Ta2WAl3 (R-3m)

Ta2WAl3 was built from Hf2WAl3 (R-3m) by replacing Hf by Ta.

How was it computed?
We optimised the atoms and lattice with plane-wave r2SCAN in our DFT code, keeping the symmetry. For comparison we relaxed it with the hybrid HSE06 (our DFT code).

Computing times, on virtual CPUs of a shared Intel Xeon server
Method | k-points | One run
r2SCAN (our DFT code) | 9×9×9 | 56 s on 1 CPU
rMS-RPBEl (VASP) | 9×9×9 | not given
r2SCAN+SOC (our DFT code) | 9×9×9 | 1.7 min on 1 CPU
HSE06 (our DFT code) | 7×7×7 | 65 s on 2 CPUs
One run is the wall time to compute the 6-atom cell from scratch, at fixed geometry with those k-points, plus any analysis of its bands, orbitals and charges, which differs between methods.

The plasma energy is the unscreened one, from the bands' slopes on the Fermi surface, which was sampled on a fine grid of its own, and not on the k-mesh. It is not the plasmon's energy, which is shifted by transitions between bands. Among metals that have been measured, Drude fits to optical data mostly come within 10% of such values for simple and noble metals. They are up to about 40% lower for transition metals and their compounds, and lower still for strongly correlated ones. The mean over directions is a root mean square. Spin-orbit coupling can matter with Ta and W: in tests on metals with 5d elements, it lowered the plasma energy by 5% typically and 17% at most. The resistivity is only the part that phonons cause in a perfect, ordered crystal, by the Boltzmann equation with harmonic phonons and no thermal expansion. In tests, half of 74 compounds measured 1.1 to 2 times r2SCAN's value, or 1.2 to 2.1 times PBEsol's, in part from their defects. A quarter measured more, carbides often several times as much, and a few about a third less than was computed. Spin-orbit coupling is left out, and can matter with Ta or W: in tests with Ta, W, Re, Ir and Pt, leaving it out put the resistivity 4 to 36% low. With a mean free path under about 3 nm a real metal's resistivity begins to saturate. That is left out, and may be why PBEsol puts titanium's and vanadium's about 25% high. Vanadium's is 60% high in r2SCAN, which makes its coupling too strong. The mean over directions is the inverse of the mean conductivity, and is near a polycrystal's value. HSE06 tends to make a metal's bands too wide and its moments too large, so a GGA is often nearer to measurement.

Where are the atoms?
{"space_group": "R-3m (No. 166, hexagonal axes)", "abc_angstrom": [5.093, 5.093, 12.811], "angles": [90, 90, 120], "sites": [["Al", "9d", 0, 0.5, 0.5], ["Ta", "6c", 0, 0, 0.3737], ["W", "3a", 0, 0, 0]]}

What does the calculation predict?
Method | Formation energy (eV/atom) | Volume per atom (Å³) | Resistivity from phonons at 300 K (mean over directions), in μΩ cm | Drude plasma energy (mean over directions), in eV
r2SCAN | −0.218 | 15.99 | 71.4 | 3.96
HSE06 | −0.229 | 15.95 | n/a | n/a

It has no band gap in r2SCAN, and the states at the Fermi level are mainly Ta d and W d. It has none in HSE06 either.

What is known of its stability?
At 0 K, r2SCAN finds no imaginary vibration in a supercell of 48 atoms.